Relaxed structures: TaIr2Cu

One point defect at a time was put into TaIr2Cu: Cu vacancy; Ta-on-Cu antisite; Ir vacancy. The perfect cell has 32 atoms. Its lattice was held, and the atoms relaxed.

TaIr2Cu (I4/mmm), relaxed in PBEsol:
{"group": "I4/mmm", "cell": {"a": 3.967, "c": 7.25}, "sites": [["Cu", "2b", 0, 0, 0.5], ["Ir", "4d", 0, 0.5, 0.25], ["Ta", "2a", 0, 0, 0]]}

TaIr2Cu (I4/mmm), relaxed in r2SCAN+rVV10:
{"group": "I4/mmm", "cell": {"a": 3.996, "c": 7.173}, "sites": [["Cu", "2b", 0, 0, 0.5], ["Ir", "4d", 0, 0.5, 0.25], ["Ta", "2a", 0, 0, 0]]}

A neutral Cu vacancy in TaIr2Cu (I4/mmm), 32-atom cell, relaxed in r2SCAN:
{"group": "I4/mmm", "cell": {"a": 8.021, "c": 14.37}, "sites": [["Cu", "2a", 0, 0, 0], ["Cu", "4c", 0, 0.5, 0], ["Cu", "8f", 0.25, 0.25, 0.25], ["Ir", "16n", 0, 0.2486, 0.3752], ["Ir", "16n", 0, 0.2505, 0.1242], ["Ta", "4d", 0, 0.5, 0.25], ["Ta", "4e", 0, 0, 0.2499], ["Ta", "8h", 0.2467, 0.2467, 0.5]]}

A neutral Cu vacancy in TaIr2Cu (I4/mmm), 32-atom cell, relaxed in PBEsol:
{"group": "I4/mmm", "cell": {"a": 7.933, "c": 14.5}, "sites": [["Cu", "2a", 0, 0, 0], ["Cu", "4c", 0, 0.5, 0], ["Cu", "8f", 0.25, 0.25, 0.25], ["Ir", "16n", 0, 0.2487, 0.3751], ["Ir", "16n", 0, 0.2504, 0.1242], ["Ta", "4d", 0, 0.5, 0.25], ["Ta", "4e", 0, 0, 0.2499], ["Ta", "8h", 0.2464, 0.2464, 0.5]]}

A neutral Cu vacancy in TaIr2Cu (I4/mmm), 32-atom cell, relaxed in r2SCAN+rVV10:
{"group": "I4/mmm", "cell": {"a": 7.992, "c": 14.345}, "sites": [["Cu", "2a", 0, 0, 0], ["Cu", "4c", 0, 0.5, 0], ["Cu", "8f", 0.25, 0.25, 0.25], ["Ir", "16n", 0, 0.2486, 0.3752], ["Ir", "16n", 0, 0.2505, 0.1242], ["Ta", "4d", 0, 0.5, 0.25], ["Ta", "4e", 0, 0, 0.2498], ["Ta", "8h", 0.2466, 0.2466, 0.5]]}

A neutral Ta-on-Cu antisite in TaIr2Cu (I4/mmm), 32-atom cell, relaxed in r2SCAN:
{"group": "I4/mmm", "cell": {"a": 8.021, "c": 14.37}, "sites": [["Cu", "2a", 0, 0, 0], ["Cu", "4c", 0, 0.5, 0], ["Cu", "8f", 0.25, 0.25, 0.25], ["Ir", "16n", 0, 0.2509, 0.3788], ["Ir", "16n", 0, 0.2509, 0.1287], ["Ta", "2b", 0, 0, 0.5], ["Ta", "4d", 0, 0.5, 0.25], ["Ta", "4e", 0, 0, 0.2534], ["Ta", "8h", 0.2358, 0.2358, 0]]}

A neutral Ta-on-Cu antisite in TaIr2Cu (I4/mmm), 32-atom cell, relaxed in PBEsol:
{"group": "I4/mmm", "cell": {"a": 7.933, "c": 14.5}, "sites": [["Cu", "2a", 0, 0, 0], ["Cu", "4c", 0, 0.5, 0], ["Cu", "8f", 0.25, 0.25, 0.25], ["Ir", "16n", 0, 0.2508, 0.1284], ["Ir", "16n", 0, 0.2511, 0.3782], ["Ta", "2b", 0, 0, 0.5], ["Ta", "4d", 0, 0.5, 0.25], ["Ta", "4e", 0, 0, 0.2533], ["Ta", "8h", 0.2362, 0.2362, 0]]}

A neutral Ta-on-Cu antisite in TaIr2Cu (I4/mmm), 32-atom cell, relaxed in r2SCAN+rVV10:
{"group": "I4/mmm", "cell": {"a": 7.992, "c": 14.345}, "sites": [["Cu", "2a", 0, 0, 0], ["Cu", "4c", 0, 0.5, 0], ["Cu", "8f", 0.25, 0.25, 0.25], ["Ir", "16n", 0, 0.2508, 0.1287], ["Ir", "16n", 0, 0.2511, 0.3788], ["Ta", "2b", 0, 0, 0.5], ["Ta", "4d", 0, 0.5, 0.25], ["Ta", "4e", 0, 0, 0.2535], ["Ta", "8h", 0.2358, 0.2358, 0]]}

A neutral Ir vacancy in TaIr2Cu (I4/mmm), 32-atom cell, relaxed in r2SCAN:
{"group": "I-4m2", "cell": {"a": 8.021, "c": 14.37}, "sites": [["Cu", "8i", 0, 0.2507, 0.1244], ["Cu", "8i", 0, 0.2561, 0.6288], ["Ir", "2a", 0, 0, 0], ["Ir", "2b", 0, 0, 0.5], ["Ir", "2c", 0, 0.5, 0.25], ["Ir", "4e", 0, 0, 0.2518], ["Ir", "4f", 0, 0.5, 0.5037], ["Ir", "8g", 0.2495, 0.2495, 0.5], ["Ir", "8h", 0.2498, 0.2502, 0.75], ["Ta", "8i", 0, 0.2483, 0.3756], ["Ta", "8i", 0, 0.2503, 0.8734]]}

A neutral Ir vacancy in TaIr2Cu (I4/mmm), 32-atom cell, relaxed in PBEsol:
{"group": "I-4m2", "cell": {"a": 7.933, "c": 14.5}, "sites": [["Cu", "8i", 0, 0.2506, 0.1244], ["Cu", "8i", 0, 0.255, 0.6282], ["Ir", "2a", 0, 0, 0], ["Ir", "2b", 0, 0, 0.5], ["Ir", "2c", 0, 0.5, 0.25], ["Ir", "4e", 0, 0, 0.2518], ["Ir", "4f", 0, 0.5, 0.5036], ["Ir", "8g", 0.2497, 0.2497, 0.5], ["Ir", "8h", 0.2498, 0.2502, 0.75], ["Ta", "8i", 0, 0.2486, 0.3755], ["Ta", "8i", 0, 0.2504, 0.8732]]}

A neutral Ir vacancy in TaIr2Cu (I4/mmm), 32-atom cell, relaxed in r2SCAN+rVV10:
{"group": "I-4m2", "cell": {"a": 7.992, "c": 14.345}, "sites": [["Cu", "8i", 0, 0.2506, 0.1244], ["Cu", "8i", 0, 0.256, 0.6286], ["Ir", "2a", 0, 0, 0], ["Ir", "2b", 0, 0, 0.5], ["Ir", "2c", 0, 0.5, 0.25], ["Ir", "4e", 0, 0, 0.2517], ["Ir", "4f", 0, 0.5, 0.5034], ["Ir", "8g", 0.2495, 0.2495, 0.5], ["Ir", "8h", 0.2496, 0.2504, 0.75], ["Ta", "8i", 0, 0.2484, 0.3756], ["Ta", "8i", 0, 0.2507, 0.8733]]}
